Relaxed structures: PtSeTe

One point defect at a time was put into PtSeTe: Se vacancy; Se-on-Pt antisite. The perfect cell has 27 atoms. Its lattice was held, and the atoms relaxed.

PtSeTe (P3m1), relaxed in r2SCAN:
{"group": "P3m1", "cell": {"a": 3.905, "c": 5.401}, "sites": [["Pt", "1b", "1/3", "2/3", 0.0075], ["Se", "1a", 0, 0, 0.2428], ["Te", "1c", "2/3", "1/3", 0.7497]]}

A neutral Se vacancy in PtSeTe (P3m1), 27-atom cell, relaxed in r2SCAN:
{"group": "R3m", "cell": {"a": 11.715, "c": 16.204}, "sites": [["Pt", "9b", 0.2185, 0.437, 0.0021], ["Pt", "9b", 0.221, 0.1105, 0.9955], ["Pt", "9b", 0.2216, 0.4432, 0.3292], ["Se", "3a", 0, 0, 0.5827], ["Se", "3a", 0, 0, 0.9149], ["Se", "18c", 0.005, 0.3356, 0.9207], ["Te", "9b", 0.1012, 0.2025, 0.0885], ["Te", "9b", 0.1092, 0.2183, 0.4145], ["Te", "9b", 0.1109, 0.2218, 0.7473]]}

A neutral Se-on-Pt antisite in PtSeTe (P3m1), 27-atom cell, relaxed in r2SCAN:
{"group": "R3m", "cell": {"a": 11.715, "c": 16.204}, "sites": [["Pt", "3a", 0, 0, 0.2243], ["Pt", "3a", 0, 0, 0.5565], ["Pt", "18c", 0.0014, 0.3316, 0.221], ["Se", "3a", 0, 0, 0.8681], ["Se", "9b", 0.0738, 0.5369, 0.4631], ["Se", "9b", 0.1099, 0.2199, 0.4766], ["Se", "9b", 0.1107, 0.5553, 0.8127], ["Te", "9b", 0.216, 0.108, 0.9701], ["Te", "9b", 0.2213, 0.1107, 0.6436], ["Te", "9b", 0.2219, 0.4437, 0.9757]]}
